Relaxed structures: ZrGe5N8

One point defect at a time was put into ZrGe5N8: N vacancy (next to 3 Ge); Ge vacancy (site 1 of 2); Ge vacancy (site 2 of 2). The perfect cell has 28 atoms. Its lattice was held, and the atoms relaxed.

A neutral N vacancy (next to 3 Ge) in ZrGe5N8 (I-4), 28-atom cell, spin-polarized, relaxed in r2SCAN:
27
Lattice="0 0 -6.9149 0 6.9768 0 6.9768 0 0" pbc="T T T"
N 0.35 1.888 -6.366
N 6.744 5.175 -6.262
Ge 1.742 0.755 -6.045
Ge 5.248 6.2 -6.028
N 3.292 1.834 -5.898
N 3.74 5.057 -5.901
Zr 6.966 3.489 -5.163
N 5.4 0.262 -4.472
N 1.601 6.747 -4.467
Ge 2.694 5.195 -4.354
Ge 4.247 1.763 -4.306
N 5.274 3.245 -4.085
N 1.677 3.714 -4.08
Ge 0.012 0.041 -3.484
N 3.228 1.695 -2.784
N 3.654 5.245 -2.779
Ge 5.182 4.267 -2.58
N 0.252 1.608 -2.466
Ge 1.773 2.813 -2.464
N 6.659 5.454 -2.507
Zr 3.473 6.97 -1.719
N 5.181 3.277 -0.986
Ge 0.679 5.229 -0.951
Ge 6.224 1.711 -0.906
N 5.173 0.245 -0.631
N 1.778 6.67 -0.649
Ge 3.544 3.421 -0.028

A neutral N vacancy (next to 3 Ge) in ZrGe5N8 (I-4), 28-atom cell, spin-polarized, relaxed in PBEsol:
27
Lattice="0 0 -6.9056 0 6.9786 0 6.9786 0 0" pbc="T T T"
N 0.354 1.96 -6.347
N 6.741 5.104 -6.211
Ge 1.708 0.763 -6.044
N 3.701 5.095 -5.953
Ge 5.275 6.186 -6.014
N 3.3 1.799 -5.944
Zr 0.009 3.476 -5.042
N 5.418 0.269 -4.478
N 1.586 6.751 -4.474
Ge 2.703 5.219 -4.351
Ge 4.232 1.741 -4.314
N 5.197 3.275 -4.119
N 1.763 3.686 -4.047
Ge 0.017 0.046 -3.467
N 3.249 1.624 -2.766
N 3.658 5.303 -2.764
Ge 5.163 4.277 -2.592
N 0.24 1.671 -2.501
N 6.692 5.406 -2.547
Ge 1.836 2.799 -2.414
Zr 3.477 6.963 -1.623
N 5.163 3.292 -1.004
Ge 6.237 1.744 -0.906
Ge 0.65 5.199 -0.933
N 1.689 6.705 -0.678
N 5.253 0.218 -0.647
Ge 3.523 3.418 -0.058

A neutral Ge vacancy (site 1 of 2) in ZrGe5N8 (I-4), 28-atom cell, spin-polarized, relaxed in r2SCAN:
27
Lattice="0 0 -6.9149 0 6.9768 0 6.9768 0 0" pbc="T T T"
Ge 3.443 3.431 -6.88
N 6.659 4.986 -6.455
N 0.202 1.951 -6.174
Ge 1.605 0.786 -5.996
N 3.291 1.741 -5.986
N 3.51 5.116 -6.046
Zr 6.941 3.64 -4.995
N 1.453 6.67 -4.508
N 5.392 0.224 -4.375
Ge 4.253 1.697 -4.297
Ge 2.716 5.249 -4.335
N 5.079 3.327 -4.119
N 1.814 3.677 -4.105
Ge 6.947 0.024 -3.385
N 3.785 5.531 -2.857
N 3.252 1.488 -2.765
Ge 1.866 2.652 -2.6
Ge 5.139 4.329 -2.572
N 6.795 5.275 -2.581
N 0.269 1.699 -2.489
Zr 3.598 6.96 -1.388
N 1.998 3.72 -1.107
N 5.074 3.336 -0.972
Ge 6.285 1.853 -0.873
Ge 0.778 5.184 -0.949
N 5.532 0.224 -0.849
N 1.716 6.715 -0.578

A neutral Ge vacancy (site 1 of 2) in ZrGe5N8 (I-4), 28-atom cell, spin-polarized, relaxed in PBEsol:
27
Lattice="0 0 -6.9056 0 6.9786 0 6.9786 0 0" pbc="T T T"
Ge 3.426 3.46 -6.835
N 6.585 4.977 -6.525
N 0.207 2.005 -6.14
N 3.507 5.166 -6.057
Ge 1.592 0.804 -5.962
N 3.302 1.727 -5.991
Zr 6.934 3.729 -4.989
N 1.437 6.683 -4.475
N 5.358 0.171 -4.347
Ge 4.27 1.672 -4.294
Ge 2.727 5.271 -4.345
N 5.093 3.318 -4.119
N 1.836 3.672 -4.141
Ge 6.904 0.03 -3.344
N 3.771 5.533 -2.818
N 3.271 1.494 -2.738
Ge 1.869 2.659 -2.612
Ge 5.138 4.32 -2.559
N 6.823 5.214 -2.639
N 0.273 1.71 -2.471
Zr 3.648 0.002 -1.343
N 2.001 3.732 -1.114
N 5.061 3.311 -0.956
Ge 0.779 5.187 -0.976
N 5.598 0.151 -0.912
Ge 6.29 1.815 -0.845
N 1.722 6.719 -0.563

A neutral Ge vacancy (site 2 of 2) in ZrGe5N8 (I-4), 28-atom cell, spin-polarized, relaxed in r2SCAN (doubtful: the cell, or its vacuum, may be too small for this result):
27
Lattice="0 0 -6.9149 0 6.9768 0 6.9768 0 0" pbc="T T T"
Ge 3.481 3.486 -6.78
N 0.167 1.952 -6.177
N 6.795 5.021 -6.177
Ge 1.572 0.775 -6.067
Ge 5.39 6.198 -6.067
N 3.173 1.782 -6.035
N 3.789 5.19 -6.035
Zr 6.969 3.486 -4.803
N 5.324 0.228 -4.509
N 1.638 6.744 -4.509
Ge 4.104 1.631 -4.418
Ge 2.858 5.341 -4.418
N 4.997 3.188 -4.17
N 1.965 3.784 -4.17
N 3.036 1.446 -2.912
N 3.926 5.526 -2.912
Ge 1.979 2.892 -2.569
Ge 4.983 4.08 -2.569
N 0.131 2.729 -2.361
N 6.831 4.244 -2.361
Zr 3.481 6.975 -1.536
N 4.804 3.077 -1.03
N 2.158 3.896 -1.03
Ge 6.187 1.86 -0.837
Ge 0.775 5.113 -0.837
N 5.407 0.184 -0.747
N 1.555 6.788 -0.747

A neutral Ge vacancy (site 2 of 2) in ZrGe5N8 (I-4), 28-atom cell, spin-polarized, relaxed in PBEsol (doubtful: the cell, or its vacuum, may be too small for this result):
27
Lattice="0 0 -6.9056 0 6.9786 0 6.9786 0 0" pbc="T T T"
Ge 3.482 3.487 -6.758
N 0.169 1.967 -6.166
N 6.794 5.007 -6.166
N 3.184 1.759 -6.051
N 3.779 5.215 -6.051
Ge 1.563 0.764 -6.031
Ge 5.401 6.21 -6.031
Zr 6.971 3.487 -4.791
N 5.324 0.193 -4.456
N 1.64 6.781 -4.456
Ge 4.117 1.595 -4.422
Ge 2.847 5.379 -4.422
N 4.987 3.186 -4.186
N 1.977 3.788 -4.186
N 3.035 1.424 -2.905
N 3.928 5.55 -2.905
Ge 1.996 2.896 -2.578
Ge 4.967 4.078 -2.578
N 0.134 2.752 -2.372
N 6.83 4.222 -2.372
Zr 3.482 6.976 -1.493
N 4.789 3.051 -1.048
N 2.174 3.923 -1.048
Ge 6.199 1.849 -0.844
Ge 0.764 5.125 -0.844
N 5.422 0.168 -0.747
N 1.542 6.806 -0.747
